Relaxed structures: LaNi5

The amount of Zn in LaNi5 was varied, by putting it in place of one Ni atom (6-fold site) in cells of 36, 18 and 12 atoms. In each cell the atoms and the lattice relaxed.

LaNi5 (P6/mmm), spin-polarized, relaxed in rSCAN (VASP):
{"group": "P6/mmm", "cell": {"a": 4.946, "c": 3.933}, "sites": [["La", "1a", 0, 0, 0], ["Ni", "2c", "1/3", "2/3", 0], ["Ni", "3g", 0, 0.5, 0.5]]}

Zn substituting for Ni (6-fold site) in LaNi5 (P6/mmm), 3.33% Zn, spin-polarized, relaxed in PBEsol (VASP):
{"group": "P-62m", "cell": {"a": 8.538, "c": 7.841}, "sites": [["La", "3f", 0, 0.3453, 0], ["La", "3g", 0, 0.3348, 0.5], ["Ni", "1b", 0, 0, 0.5], ["Ni", "2c", "1/3", "2/3", 0], ["Ni", "2d", "1/3", "2/3", 0.5], ["Ni", "3f", 0, 0.6749, 0], ["Ni", "3g", 0, 0.6665, 0.5], ["Ni", "6i", 0, 0.8331, 0.2533], ["Ni", "12l", 0.167, 0.668, 0.25], ["Zn", "1a", 0, 0, 0]]}

Zn substituting for Ni (6-fold site) in LaNi5 (P6/mmm), 6.67% Zn, spin-polarized, relaxed in PBEsol (VASP):
{"group": "R32", "cell": {"a": 8.566, "c": 11.769}, "sites": [["La", "9e", 0, 0.6548, 0.5], ["Ni", "6c", 0, 0, 0.165], ["Ni", "9d", 0, 0.1679, 0], ["Ni", "9e", 0, 0.3235, 0.5], ["Ni", "18f", 0.0018, 0.1679, 0.3305], ["Zn", "3b", 0, 0, 0.5]]}

Zn substituting for Ni (6-fold site) in LaNi5 (P6/mmm), 10% Zn, spin-polarized, relaxed in PBEsol (VASP):
12
Lattice="4.9731 0 0 -2.4865 4.3068 0 0 0 7.8109" pbc="T T T"
La 0 0 0
Ni 2.487 1.436 0
Zn 0 2.871 0
Ni 2.487 0.008 1.967
Ni 1.25 2.15 1.967
Ni 3.723 2.15 1.967
La 0 0 3.905
Ni 2.487 1.436 3.905
Ni 0 2.871 3.905
Ni 2.487 0.008 5.844
Ni 1.25 2.15 5.844
Ni 3.723 2.15 5.844

Zn substituting for Ni (6-fold site) in LaNi5 (P6/mmm), 10% Zn, spin-polarized, relaxed in rSCAN (VASP) (doubtful):
12
Lattice="5.0118 0 0 -2.5059 4.3403 0 0 0 7.8279" pbc="T T T"
La 0 0 0
Ni 2.506 1.447 0
Zn 0 2.894 0
Ni 2.506 0.009 1.978
Ni 1.26 2.166 1.978
Ni 3.751 2.166 1.978
La 0 0 3.914
Ni 2.506 1.447 3.914
Ni 0 2.894 3.914
Ni 2.506 0.009 5.85
Ni 1.26 2.166 5.85
Ni 3.751 2.166 5.85

Zn substituting for Ni (6-fold site) in LaNi5 (P6/mmm), 10% Zn, spin-polarized, relaxed in LDA (CP2K):
12
Lattice="4.9355 0 0 -2.4677 4.2743 0 0 0 7.7104" pbc="T T T"
La 0 0 0
Ni 2.468 1.425 0
Zn 0 2.85 0
Ni 2.468 0.007 1.94
Ni 1.24 2.134 1.94
Ni 3.696 2.134 1.94
La 0 0 3.855
Ni 2.468 1.425 3.855
Ni 0 2.85 3.855
Ni 2.468 0.007 5.77
Ni 1.24 2.134 5.77
Ni 3.696 2.134 5.77
